Relaxed structures: GeSiO4

Films of GeSiO4 with (100) faces were cut to different thicknesses. Each has the bulk's composition, and bare surfaces. The in-plane lattice was held at the bulk's, and all atoms relaxed.

GeSiO4 (P-421m), relaxed in PBE (Quantum ESPRESSO):
{"group": "P-42_1m", "cell": {"a": 4.342, "c": 5.593}, "sites": [["Ge", "2c", 0, 0.5, 0.1289], ["O", "4e", 0.1887, 0.6887, 0.8633], ["O", "4e", 0.1971, 0.6971, 0.3865], ["Si", "2c", 0, 0.5, 0.6208]]}

The (100) surface of GeSiO4 (P-421m), 4.4 Å film, relaxed in PBE (Quantum ESPRESSO):
12
Lattice="4.3416 0 0 0 5.5925 0 0 0 16.8955" pbc="T T F"
O 3.552 1.475 6.549
O 3.553 4.117 6.548
Ge 3.942 0 7.404
Si 3.878 2.796 7.453
O 1.343 5.59 7.758
O 1.099 2.796 7.913
O 3.269 2.797 8.983
O 3.514 0.003 9.138
Si 1.707 2.796 9.442
Ge 1.771 0 9.491
O 1.382 1.476 10.347
O 1.381 4.117 10.346

The (100) surface of GeSiO4 (P-421m), 6.5 Å film, relaxed in PBE (Quantum ESPRESSO):
18
Lattice="4.3416 0 0 0 5.5925 0 0 0 19.0727" pbc="T T F"
O 3.79 2.195 6.413
O 3.708 4.796 6.469
Ge 4.243 0.709 7.329
Si 4.261 3.481 7.441
O 0.957 4.826 8.121
O 0.996 2.163 8.163
O 3.044 0.768 8.747
O 3.088 3.428 8.723
Si 2.171 2.112 9.536
Ge 2.171 4.885 9.536
O 1.297 0.768 10.325
O 1.254 3.428 10.35
O 3.345 2.163 10.91
O 3.384 4.826 10.951
Si 0.081 3.481 11.632
Ge 0.098 0.709 11.744
O 0.633 4.796 12.604
O 0.551 2.195 12.659

The (100) surface of GeSiO4 (P-421m), 8.7 Å film, relaxed in PBE (Quantum ESPRESSO):
24
Lattice="4.3416 0 0 0 5.5925 0 0 0 21.2499" pbc="T T F"
O 3.738 2.191 6.41
O 3.651 4.793 6.464
Ge 4.183 0.704 7.327
Si 4.204 3.479 7.438
O 0.897 4.825 8.12
O 0.934 2.161 8.168
O 2.988 0.764 8.747
O 3.031 3.427 8.716
Si 2.107 2.117 9.525
Ge 2.105 4.876 9.542
O 1.295 0.766 10.353
O 1.258 3.43 10.38
O 3.429 2.163 10.87
O 3.466 4.826 10.896
Ge 4.276 0.716 11.708
Si 4.278 3.476 11.725
O 0.86 2.166 12.534
O 0.817 4.828 12.503
O 3.068 0.767 13.13
O 3.105 3.431 13.082
Si 2.033 2.113 13.811
Ge 2.012 4.889 13.923
O 1.48 0.8 14.786
O 1.567 3.401 14.839
